Relaxed structures: BaIrP

One point defect at a time was put into BaIrP: Ba vacancy; Ir vacancy; Xe interstitial. The perfect cell has 48 atoms. Its lattice was held, and the atoms relaxed.

A neutral Ba vacancy in BaIrP (P213), 48-atom cell, relaxed in r2SCAN:
{"group": "R3", "cell": {"a": 18.387, "c": 11.26}, "sites": [["Ba", "9b", 0.0002, 0.4991, 0.6198], ["Ba", "9b", 0.0036, 0.1257, 0.1278], ["Ba", "9b", 0.0047, 0.6275, 0.1273], ["Ba", "9b", 0.0397, 0.2056, 0.4651], ["Ba", "9b", 0.1745, 0.4665, 0.4525], ["Ir", "3a", 0, 0, 0.3555], ["Ir", "9b", 0.018, 0.8835, 0.8838], ["Ir", "9b", 0.0183, 0.384, 0.8833], ["Ir", "9b", 0.0319, 0.8159, 0.218], ["Ir", "9b", 0.1662, 0.8322, 0.6805], ["Ir", "9b", 0.1844, 0.7189, 0.2176], ["P", "3a", 0, 0, 0.8958], ["P", "9b", 0.0013, 0.5009, 0.903], ["P", "9b", 0.0495, 0.8493, 0.699], ["P", "9b", 0.0511, 0.3515, 0.6983], ["P", "9b", 0.1342, 0.1144, 0.3672], ["P", "9b", 0.1486, 0.6987, 0.6996]]}

A neutral Ba vacancy in BaIrP (P213), 48-atom cell, relaxed in PBEsol:
{"group": "R3", "cell": {"a": 18.222, "c": 11.159}, "sites": [["Ba", "9b", 0.0002, 0.4992, 0.6204], ["Ba", "9b", 0.0032, 0.1255, 0.1275], ["Ba", "9b", 0.0044, 0.6273, 0.1271], ["Ba", "9b", 0.0398, 0.2056, 0.4647], ["Ba", "9b", 0.1739, 0.4659, 0.4528], ["Ir", "3a", 0, 0, 0.3546], ["Ir", "9b", 0.0187, 0.8839, 0.8842], ["Ir", "9b", 0.019, 0.3844, 0.8836], ["Ir", "9b", 0.0315, 0.8153, 0.2182], ["Ir", "9b", 0.1662, 0.8324, 0.6796], ["Ir", "9b", 0.1849, 0.7191, 0.2177], ["P", "3a", 0, 0, 0.8967], ["P", "9b", 0.0014, 0.501, 0.9039], ["P", "9b", 0.0496, 0.8499, 0.6987], ["P", "9b", 0.0513, 0.352, 0.698], ["P", "9b", 0.1345, 0.1142, 0.3668], ["P", "9b", 0.148, 0.6986, 0.6993]]}

A neutral Ir vacancy in BaIrP (P213), 48-atom cell, relaxed in r2SCAN:
{"group": "R3", "cell": {"a": 18.387, "c": 11.26}, "sites": [["Ba", "3a", 0, 0, 0.6025], ["Ba", "9b", 0.0014, 0.1266, 0.1319], ["Ba", "9b", 0.0018, 0.6269, 0.1261], ["Ba", "9b", 0.0034, 0.5004, 0.6205], ["Ba", "9b", 0.0417, 0.2107, 0.4599], ["Ba", "9b", 0.1695, 0.4604, 0.46], ["Ir", "9b", 0.0182, 0.3839, 0.8841], ["Ir", "9b", 0.0186, 0.8853, 0.8838], ["Ir", "9b", 0.0323, 0.8134, 0.2156], ["Ir", "9b", 0.1664, 0.8327, 0.6803], ["Ir", "9b", 0.1839, 0.7189, 0.2208], ["P", "3a", 0, 0, 0.9015], ["P", "9b", 0.0011, 0.5002, 0.9039], ["P", "9b", 0.0509, 0.852, 0.6997], ["P", "9b", 0.0512, 0.3521, 0.6993], ["P", "9b", 0.1471, 0.1237, 0.3667], ["P", "9b", 0.1476, 0.6983, 0.6973]]}

A neutral Ir vacancy in BaIrP (P213), 48-atom cell, relaxed in PBEsol:
{"group": "R3", "cell": {"a": 18.222, "c": 11.159}, "sites": [["Ba", "3a", 0, 0, 0.605], ["Ba", "9b", 0.0011, 0.1265, 0.1311], ["Ba", "9b", 0.0018, 0.6268, 0.1257], ["Ba", "9b", 0.0027, 0.5003, 0.6212], ["Ba", "9b", 0.042, 0.2107, 0.4597], ["Ba", "9b", 0.169, 0.4601, 0.4597], ["Ir", "9b", 0.0187, 0.3842, 0.8843], ["Ir", "9b", 0.0192, 0.8854, 0.8841], ["Ir", "9b", 0.032, 0.8135, 0.2162], ["Ir", "9b", 0.1663, 0.8326, 0.6794], ["Ir", "9b", 0.1851, 0.7191, 0.2208], ["P", "3a", 0, 0, 0.9025], ["P", "9b", 0.001, 0.5003, 0.9047], ["P", "9b", 0.0513, 0.8526, 0.6994], ["P", "9b", 0.0516, 0.3527, 0.6989], ["P", "9b", 0.1451, 0.1214, 0.3662], ["P", "9b", 0.147, 0.698, 0.6972]]}

A neutral Xe interstitial in BaIrP (P213), 48-atom cell, relaxed in r2SCAN:
49
Lattice="6.5009 -6.5009 -6.5009 -6.5009 6.5009 -6.5009 6.5009 6.5009 6.5009" pbc="T T T"
P -0.608 0.636 -9.097
Ba 2.489 -0.782 -8.931
Ir 1.117 2.163 -8.75
Xe -1.408 4.384 -8.026
Ba 4.049 -4.019 -7.388
Ba 4.197 2.372 -7.312
P 1.229 3.477 -6.969
P 3.917 -0.618 -5.927
P 4.031 5.974 -5.865
Ba 1.06 7.33 -5.652
Ba 0.805 0.684 -5.631
Ba 7.193 0.721 -5.597
P -2.991 5.963 -5.598
Ir 2.332 -2.239 -5.486
Ir 2.526 4.269 -5.41
Ba 5.748 -2.678 -4.466
Ir 4.256 0.979 -4.259
Ir -2.203 7.574 -4.272
Ba -0.79 4.025 -4.209
Ir 4.294 7.553 -4.207
Ba 5.768 4.097 -4.055
P 2.665 2.589 -3.887
P 9.1 2.573 -3.851
P -3.86 9.107 -3.882
P -0.592 7.102 -2.685
P 5.793 0.913 -2.591
Ba 2.414 5.72 -2.498
Ba 8.932 -0.825 -2.438
Ba 2.353 -0.67 -2.434
Ir 0.956 2.279 -2.365
Ir 0.982 8.735 -2.289
Ir 7.506 2.339 -2.193
Ir -0.969 5.501 -1.068
Ba 3.944 2.944 -0.993
Ir 5.556 5.559 -0.941
P 0.656 3.881 -0.735
Ba 3.555 8.426 -0.695
P 7.208 3.964 -0.572
P 0.62 10.327 -0.64
Ir 5.028 0.434 -0.425
Ba 0.741 0.848 0.733
P 3.912 5.78 0.739
Ir 2.24 4.197 1.002
Ir 2.219 10.683 1.014
Ir 4.196 7.435 2.324
Ba 5.752 4.003 2.438
P 9.172 2.694 2.673
P 5.865 7.125 3.865
Ir 5.568 5.5 5.485

A neutral Xe interstitial in BaIrP (P213), 48-atom cell, relaxed in PBEsol:
49
Lattice="6.4425 -6.4425 -6.4425 -6.4425 6.4425 -6.4425 6.4425 6.4425 6.4425" pbc="T T T"
P -0.599 0.613 -9.012
Ba 2.453 -0.786 -8.861
Ir 1.088 2.142 -8.663
Xe -1.387 4.366 -7.966
Ba 4.021 -3.984 -7.323
Ba 4.139 2.354 -7.265
P 1.178 3.462 -6.885
P 3.872 -0.607 -5.908
P 3.999 5.938 -5.81
Ba 7.179 -5.6 -5.701
Ba 0.797 0.681 -5.58
Ba 7.142 0.723 -5.559
P -2.959 5.914 -5.573
Ba 1.08 7.276 -5.558
Ir 2.31 -2.21 -5.426
Ir 2.499 4.256 -5.35
Ba 5.69 -2.629 -4.436
Ir 4.206 0.965 -4.252
Ir -2.165 7.52 -4.252
Ba -0.791 3.996 -4.167
Ir 4.269 7.502 -4.165
Ba 5.708 4.051 -4.022
P 2.639 2.569 -3.853
P 9.011 2.553 -3.801
P -3.823 9.027 -3.833
P -0.577 7.037 -2.673
P 5.742 0.875 -2.61
Ba 2.397 5.668 -2.456
Ba 8.839 -0.819 -2.403
Ba 2.323 -0.666 -2.396
Ir 0.946 2.249 -2.342
Ir 0.982 8.656 -2.256
Ir 7.431 2.289 -2.153
Ir -0.963 5.443 -1.079
Ba 3.906 2.905 -1
Ir 5.503 5.487 -0.933
P 0.649 3.837 -0.725
Ba 3.555 8.355 -0.688
P 7.139 3.91 -0.551
P 0.605 10.225 -0.623
Ir 5.037 0.42 -0.44
P 3.869 5.723 0.726
Ir 2.213 4.156 0.996
Ir 2.196 10.579 1.007
Ir 4.151 7.368 2.298
Ba 5.695 3.973 2.416
P 9.111 2.697 2.681
P 5.811 7.052 3.823
Ir 5.511 5.444 5.434
